Relaxed structures: Ni2Cu3Ag3Al2

In Ni2Cu3Ag3Al2, every Ag atom was replaced by Ti, Co or Pt. Each began in the structure of Ni2Cu3Ag3Al2, and the atoms and the lattice relaxed within its symmetry.

Ni2Cu3Ag3Al2 (Pm), spin-polarized, relaxed in PBEsol (VASP):
{"group": "Pm", "cell": {"a": 4.601, "b": 2.736, "c": 10.759, "beta": 93.4}, "sites": [["Ag", "1b", 0.1006, 0.5, 0.7912], ["Ag", "1b", 0.36, 0.5, 0.3942], ["Ag", "1b", 0.8405, 0.5, 0.2166], ["Al", "1a", 0.9652, 0, 0.9996], ["Al", "1b", 0.4706, 0.5, 0.9918], ["Cu", "1a", 0.3379, 0, 0.1796], ["Cu", "1a", 0.6006, 0, 0.7939], ["Cu", "1a", 0.8624, 0, 0.4307], ["Ni", "1a", 0.2496, 0, 0.5975], ["Ni", "1b", 0.7127, 0.5, 0.605]]}

Ni2Ti3Cu3Al2 (started in Pm), spin-polarized, relaxed in PBEsol (VASP) (doubtful: it relaxed to a cell whose proportions differ from the given one's by over 8%):
{"group": "Amm2", "cell": {"a": 3.819, "b": 3.843, "c": 18.018}, "sites": [["Al", "2a", 0, 0, 0.0039], ["Al", "2b", 0.5, 0, 0.5015], ["Cu", "2a", 0, 0, 0.3957], ["Cu", "2a", 0, 0, 0.6069], ["Cu", "2a", 0, 0, 0.7933], ["Ni", "2a", 0, 0, 0.1979], ["Ni", "2b", 0.5, 0, 0.7022], ["Ti", "2b", 0.5, 0, 0.1112], ["Ti", "2b", 0.5, 0, 0.2899], ["Ti", "2b", 0.5, 0, 0.8977]]}

Ni2Co3Cu3Al2 (Pm), spin-polarized, relaxed in PBEsol (VASP) (doubtful: the result may have an error that comes from the set-up or the analysis):
{"group": "Pm", "cell": {"a": 4.498, "b": 2.542, "c": 10.117, "beta": 99.87}, "sites": [["Al", "1a", 0.0044, 0, 0.9999], ["Al", "1b", 0.5048, 0.5, 0.9989], ["Co", "1b", 0.1037, 0.5, 0.8012], ["Co", "1b", 0.2861, 0.5, 0.404], ["Co", "1b", 0.91, 0.5, 0.1992], ["Cu", "1a", 0.4077, 0, 0.2047], ["Cu", "1a", 0.6007, 0, 0.7938], ["Cu", "1a", 0.7957, 0, 0.4012], ["Ni", "1a", 0.1921, 0, 0.6], ["Ni", "1b", 0.6947, 0.5, 0.5971]]}

Ni2Cu3Pt3Al2 (Pm), spin-polarized, relaxed in PBEsol (VASP) (doubtful: the result may have an error that comes from the set-up or the analysis):
{"group": "Pm", "cell": {"a": 4.578, "b": 2.741, "c": 10.422, "beta": 97.25}, "sites": [["Al", "1a", 0.9956, 0, 0.9976], ["Al", "1b", 0.4959, 0.5, 0.9976], ["Cu", "1a", 0.3983, 0, 0.2012], ["Cu", "1a", 0.5964, 0, 0.7927], ["Cu", "1a", 0.8046, 0, 0.4066], ["Ni", "1a", 0.1998, 0, 0.6016], ["Ni", "1b", 0.7101, 0.5, 0.6003], ["Pt", "1b", 0.0988, 0.5, 0.8043], ["Pt", "1b", 0.307, 0.5, 0.4088], ["Pt", "1b", 0.8935, 0.5, 0.1893]]}

Ni2Cu3Pt3Al2 (Pm), held on the lattice of Ni2Cu3Ag3Al2, spin-polarized, relaxed in r2SCAN (VASP) (doubtful: the result may have an error that comes from the set-up or the analysis):
{"group": "Pm", "cell": {"a": 4.639, "b": 2.745, "c": 10.837, "beta": 93.5}, "sites": [["Al", "1a", 0.9603, 0, 0.9974], ["Al", "1b", 0.4585, 0.5, 0.9969], ["Cu", "1a", 0.3152, 0, 0.2001], ["Cu", "1a", 0.5998, 0, 0.7943], ["Cu", "1a", 0.8828, 0, 0.4054], ["Ni", "1a", 0.2361, 0, 0.6026], ["Ni", "1b", 0.7507, 0.5, 0.6008], ["Pt", "1b", 0.0997, 0.5, 0.8059], ["Pt", "1b", 0.3853, 0.5, 0.4124], ["Pt", "1b", 0.8117, 0.5, 0.1841]]}

Ni2Cu3Pt3Al2 (Pm), held on the lattice of Ni2Cu3Ag3Al2, spin-polarized, relaxed in PBEsol (VASP) (doubtful: the result may have an error that comes from the set-up or the analysis):
{"group": "Pm", "cell": {"a": 4.601, "b": 2.736, "c": 10.758, "beta": 93.41}, "sites": [["Al", "1a", 0.9742, 0, 0.9976], ["Al", "1b", 0.473, 0.5, 0.9965], ["Cu", "1a", 0.3435, 0, 0.2002], ["Cu", "1a", 0.597, 0, 0.7915], ["Cu", "1a", 0.8557, 0, 0.4076], ["Ni", "1a", 0.225, 0, 0.6029], ["Ni", "1b", 0.7369, 0.5, 0.6007], ["Pt", "1b", 0.0973, 0.5, 0.8051], ["Pt", "1b", 0.357, 0.5, 0.4111], ["Pt", "1b", 0.8405, 0.5, 0.1868]]}
